Computed properties of Y3ScBiTe3 (Amm2)

Y3ScBiTe3 was derived from Sc4BiTe3 (Cmmm) by replacing 75% of the Sc by Y in an ordered pattern.

How was it computed?
The geometry is from r2SCAN (our DFT code, 500 eV cutoff) under symmetry constraints. Values from PBEsol (our DFT code) and the machine-learned potential PET-MAD-S 1.6 follow a separate relaxation.

Computing times, on virtual CPUs of a shared AMD EPYC server
Method | k-points | One run
r2SCAN (our DFT code) | 6×6×10 | 2.5 min on 1 CPU
PBEsol (our DFT code) | 6×6×10 | 1.9 min on 1 CPU
LAK (VASP) | 6×6×10 | not given
PET-MAD-S 1.6 | n/a | under 1 s on 1 CPU
One run is the wall time to compute the 8-atom cell from scratch, at fixed geometry with those k-points, plus any analysis of its bands, orbitals and charges, which differs between methods.

The density of states is a broadened average over interpolated bands, and can be 20% or more from the value at the Fermi level itself.

Where are the atoms?
The crystal is orthorhombic (Amm2). Its primitive cell in POSCAR format:
Y3ScBiTe3
1.0
4.3381 -6.1496 0
4.3381 6.1496 0
0 0 4.3362
Y Sc Te Bi
3 1 3 1
Direct
0.2485 0.2485 0.5
0.7499 0.2505 0
0.2505 0.7499 0
0.7513 0.7513 0.5
0.5093 0.5093 0
0.9956 0.5047 0.5
0.5047 0.9956 0.5
0.9903 0.9903 0

What does the calculation predict?
Property | r2SCAN | PBEsol | PET-MAD-S 1.6
Formation energy (eV/atom) | −1.381 | −1.225 | −1.379
Volume per atom (Å³) | 28.92 | 27.74 | 28.90
Bulk modulus (GPa) | 63 | 67 | n/a
Density of states within 0.4 eV of E_F (states/eV per atom) | 0.56 | 0.55 | n/a
Shear modulus (GPa) | 31 | 30 | n/a
Debye temperature from elasticity (K) | 236 | 231 | n/a

It has no band gap in r2SCAN, and the states at the Fermi level are mainly Y d and Sc d.

What is known of its stability?
At 0 K, PBEsol finds no imaginary vibration at the zone centre, though PET-MAD-S 1.6 finds it unstable, with imaginary vibration at the zone centre (down to 35i cm⁻¹). Its r2SCAN energy of mixing from Sc4BiTe3 and Y4BiTe3 in the Cmmm structure is +7 meV/atom.